Relaxed structures: Re3B

Biaxial strain was applied to Re3B in the (001) plane. Positive strain is tensile. The atoms and the rest of the lattice relaxed, so that the only stress is the imposed one.

Re3B (Cmcm), -0.5% biaxial strain in the (001) plane, relaxed in r2SCAN (VASP):
{"group": "Cmcm", "cell": {"a": 2.886, "b": 9.305, "c": 7.321}, "sites": [["B", "4c", 0, 0.2552, 0.25], ["Re", "4c", 0, 0.4244, 0.75], ["Re", "8f", 0, 0.133, 0.5647]]}

Re3B (Cmcm), -0.5% biaxial strain in the (001) plane, relaxed in PBEsol (VASP):
{"group": "Cmcm", "cell": {"a": 2.87, "b": 9.29, "c": 7.311}, "sites": [["B", "4c", 0, 0.2553, 0.75], ["Re", "4c", 0, 0.4246, 0.25], ["Re", "8f", 0, 0.1327, 0.0649]]}

Re3B (Cmcm), -1% biaxial strain in the (001) plane, relaxed in r2SCAN (VASP):
{"group": "Cmcm", "cell": {"a": 2.872, "b": 9.258, "c": 7.362}, "sites": [["B", "4c", 0, 0.2564, 0.25], ["Re", "4c", 0, 0.4239, 0.75], ["Re", "8f", 0, 0.1328, 0.5652]]}

Re3B (Cmcm), -1% biaxial strain in the (001) plane, relaxed in PBEsol (VASP):
{"group": "Cmcm", "cell": {"a": 2.856, "b": 9.244, "c": 7.351}, "sites": [["B", "4c", 0, 0.2564, 0.75], ["Re", "4c", 0, 0.4242, 0.25], ["Re", "8f", 0, 0.1326, 0.0653]]}

Re3B (Cmcm), -1.5% biaxial strain in the (001) plane, relaxed in PBEsol (VASP):
{"group": "Cmcm", "cell": {"a": 2.841, "b": 9.197, "c": 7.393}, "sites": [["B", "4c", 0, 0.2576, 0.25], ["Re", "4c", 0, 0.4237, 0.75], ["Re", "8f", 0, 0.1324, 0.5657]]}

Re3B (Cmcm), -1.5% biaxial strain in the (001) plane, other dimensions held, relaxed in r2SCAN (VASP):
{"group": "Cmcm", "cell": {"a": 2.857, "b": 9.211, "c": 7.282}, "sites": [["B", "4c", 0, 0.2556, 0.25], ["Re", "4c", 0, 0.4246, 0.75], ["Re", "8f", 0, 0.1331, 0.5645]]}

Re3B (Cmcm), -1.5% biaxial strain in the (001) plane, other dimensions held, relaxed in PBEsol (VASP):
{"group": "Cmcm", "cell": {"a": 2.841, "b": 9.197, "c": 7.272}, "sites": [["B", "4c", 0, 0.2556, 0.25], ["Re", "4c", 0, 0.4249, 0.75], ["Re", "8f", 0, 0.1329, 0.5646]]}
